Orthorhombic ZnCdCu4O6 from first principles

This crystal was modelled from MgCu2O3 (Pmmn) by replacing 50% of the Mg by Cd in an ordered pattern, then replacing Mg by Zn. Relaxed with PBEsol (GPAW) in place of PBEsol (our DFT code), this cell has proportions that differ by 2%, so its geometry is uncertain.

How was it computed?
The geometry is from PBEsol (our DFT code, 420 eV cutoff) under symmetry constraints. Values from the hybrid HSE06 (our DFT code) and the machine-learned potential SevenNet-l3i5 follow a separate relaxation.

Computing times, on virtual CPUs of a shared AMD EPYC server
Method | k-points | One run
PBEsol (our DFT code) | 8×3×9 | 55 s on 1 CPU
r2SCAN (our DFT code) | 8×3×9 | 57 s on 1 CPU
rMS-RPBEl (VASP) | 8×3×9 | not given
HSE06 (our DFT code) | 8×3×9 | 60 s on 6 CPUs
SevenNet-l3i5 | n/a | under 1 s on 1 CPU
PBEsol+DMFT (w2dynamics) | 10×10×4 | not given
One run is the wall time to compute the 12-atom cell from scratch, at fixed geometry with those k-points, plus any analysis of its bands, orbitals and charges, which differs between methods. DMFT's k-points and times are for primitive cells, which can have fewer atoms, and one run covers its bands and all the iterations of its loop.

HSE06 tends to make a metal's bands too wide and its moments too large, so a GGA is often nearer to measurement. The density of states is a broadened average over interpolated bands, and can be 20% or more from the value at the Fermi level itself.

Where are the atoms?
data_ZnCdCu4O6
_symmetry_space_group_name_H-M 'Pmm2'
_symmetry_Int_Tables_number 25
_cell_length_a 3.922
_cell_length_b 9.747
_cell_length_c 3.415
_cell_angle_alpha 90
_cell_angle_beta 90
_cell_angle_gamma 90
loop_
_atom_site_label
_atom_site_fract_x
_atom_site_fract_y
_atom_site_fract_z
O1 0 0.5 0.4978
O2 0.5 0 0.5863
O3 0 0.1803 0.8672
O4 0.5 0.3477 0.1001
Cd1 0 0 0.2991
Zn1 0.5 0.5 0.6729
Cu1 0 0.344 0.17
Cu2 0.5 0.1736 0.8346

What does the calculation predict?
Property | PBEsol | HSE06 | SevenNet-l3i5
Formation energy (eV/atom) | −0.760 | −0.649 | n/a
Volume per atom (Å³) | 10.88 | 11.08 | 11.71
Bulk modulus (GPa) | 90 | n/a | 69
Density of states within 0.4 eV of E_F (states/eV per atom) | 0.32 | 0.22 | n/a

It has no band gap in PBEsol, and the states at the Fermi level are mainly Cu d and O p. It has none in HSE06 either. Local-orbital LDA in the program SIESTA disagrees on the formation energy, giving −1.022 eV/atom. The hybrid HSE06 in the program VASP has no result, as it failed a test of convergence. Dynamical mean-field theory (PBEsol+DMFT in w2dynamics; U = 9.4 eV and J = 0.98 eV on Cu d; a static U of 8 eV on O p) describes the paramagnet at 600 K. Such results depend on U and J, and a gap is typically 0.6 eV off. The paramagnet is an insulator, whose states are 57% Cu d just below the gap and 76% just above. It has a gap of about 2.1 eV and unscreened d moments of up to 0.8 μB.

What is known of its stability?
At 0 K, PBEsol finds no imaginary vibration at the zone centre.